Au2PdInSb (P3m1)

Au2PdInSb was built from Au2AgInSb (P3m1; itself made from Au3In2 by substitution) by replacing Ag by Pd.

Method
Structure relaxed by r2SCAN in our DFT code. Relaxed separately: the hybrid HSE06 (our DFT code).

Computing times, on virtual CPUs of a shared AMD EPYC server
Method | k-points | One run
r2SCAN (our DFT code) | 9×9×5 | 52 s on 1 CPU
r2SCAN+SOC (our DFT code) | 9×9×5 | 96 s on 1 CPU
HSE06 (our DFT code) | 7×7×4 | 94 s on 2 CPUs
One run is the wall time to compute the 5-atom cell from scratch, at fixed geometry with those k-points, plus any analysis of its bands, orbitals and charges, which differs between methods.

The plasma energy is the unscreened one, from the bands' slopes on the Fermi surface, which was sampled on a fine grid of its own, and not on the k-mesh. It is not the plasmon's energy, which is shifted by transitions between bands. Among metals that have been measured, Drude fits to optical data mostly come within 10% of such values for simple and noble metals. They are up to about 40% lower for transition metals and their compounds, and lower still for strongly correlated ones. The mean over directions is a root mean square. Spin-orbit coupling can matter with Au: in tests on metals with 5d elements, it lowered the plasma energy by 5% typically and 17% at most. The product ρλ of resistivity and mean free path follows from the Fermi surface alone, which was sampled on a fine grid of its own, and not on the k-mesh. It assumes one mean free path λ for all electrons, and gives neither ρ nor λ by itself. The smaller it is, the less resistivity a thin film's or wire's surfaces add. As a guide to real films it is rough: among metals that have been measured, fits to resistivity against thickness match it for some, and are larger for most, at times tenfold. The mean over directions is a harmonic one. Spin-orbit coupling can matter with Au: in tests on W and Pt, it raised ρλ by 10 to 25%. HSE06 tends to make a metal's bands too wide and its moments too large, so a GGA is often nearer to measurement.

Structure
data_Au2PdInSb
_symmetry_space_group_name_H-M 'P3m1'
_symmetry_Int_Tables_number 156
_cell_length_a 4.128
_cell_length_b 4.128
_cell_length_c 7.353
_cell_angle_alpha 90
_cell_angle_beta 90
_cell_angle_gamma 120
loop_
_atom_site_label
_atom_site_fract_x
_atom_site_fract_y
_atom_site_fract_z
Pd1 0.3333 0.6667 0.4044
In1 0 0 0.5871
Sb1 0.6667 0.3333 0.0122
Au1 0.3333 0.6667 0.793
Au2 0 0 0.2032

Properties
Property | Method and value
Formation energy (eV/atom) | r2SCAN gives −0.145, HSE06 gives −0.145
Volume per atom (Å³) | r2SCAN gives 21.70, HSE06 gives 21.74
Drude plasma energy (mean over directions), in eV | r2SCAN gives 5.73
Resistivity times mean free path, ρλ (mean over directions), in 10⁻¹⁶ Ω m² | r2SCAN gives 13.3

It has no band gap in r2SCAN. It has none in HSE06 either. Local-orbital PBEsol in the program SIESTA disagrees on the formation energy, giving −0.012 eV/atom.

Stability
At 0 K, PBEsol in our DFT code finds an imaginary vibration in a supercell of 320 atoms, which may only come from too few k-points.